Computed properties of ZrCuGeSi (P4/nmm)

This crystal was derived from HfCuGeSi (P4/nmm) by replacing Hf by Zr.

The geometry is from r2SCAN (our DFT code, 500 eV cutoff) under symmetry constraints. Values from the hybrid HSE06 (our DFT code) and PBEsol (our DFT code) follow a separate relaxation.

Computing times, on virtual CPUs of a shared AMD EPYC server
Method | k-points | One run
r2SCAN (our DFT code) | 11×11×5 | 49 s on 1 CPU
PBEsol (our DFT code) | 11×11×5 | 31 s on 1 CPU
MS-B86bl (VASP) | 11×11×5 | not given
r2SCAN+SOC (our DFT code) | 11×11×5 | 2.2 min on 2 CPUs
HSE06 (our DFT code) | 9×9×4 | 52 s on 6 CPUs
HSEsol (our DFT code) | 9×9×4 | 46 s on 6 CPUs
One run is the wall time to compute the 8-atom cell from scratch, at fixed geometry with those k-points, plus any analysis of its bands, orbitals and charges, which differs between methods.

The resistivity is only the part that phonons cause in a perfect, ordered crystal, by the Boltzmann equation with harmonic phonons and no thermal expansion. In tests, half of 74 compounds measured 1.1 to 2 times r2SCAN's value, or 1.2 to 2.1 times PBEsol's, in part from their defects. A quarter measured more, carbides often several times as much, and a few about a third less than was computed. The mean over directions is the inverse of the mean conductivity, and is near a polycrystal's value. HSE06 tends to make a metal's bands too wide and its moments too large, so a GGA is often nearer to measurement. The density of states is a broadened average over interpolated bands, and can be 20% or more from the value at the Fermi level itself.

Property | r2SCAN | HSE06 | PBEsol
Formation energy (eV/atom) | −0.534 | −0.548 | −0.597
Volume per atom (Å³) | 16.00 | 15.96 | 15.63
Resistivity from phonons at 300 K (mean over directions), in μΩ cm | 22.1 | n/a | 20.5
Bulk modulus (GPa) | n/a | 131 | 135
Density of states at E_F (states/eV per atom) | 0.39 | 0.32 | 0.42

It has no band gap in r2SCAN. It has none in HSE06 or HSEsol either.

At 0 K, r2SCAN finds no imaginary vibration in a supercell of 256 atoms.

The crystal is tetragonal (P4/nmm). Its primitive cell in POSCAR format:
ZrCuGeSi
1.0
3.7443 0 0
0 3.7443 0
0 0 9.1322
Si Cu Ge Zr
2 2 2 2
Direct
0.5 0 0.8374
0 0.5 0.1626
0 0 0
0.5 0.5 0
0 0 0.5
0.5 0.5 0.5
0.5 0 0.259
0 0.5 0.741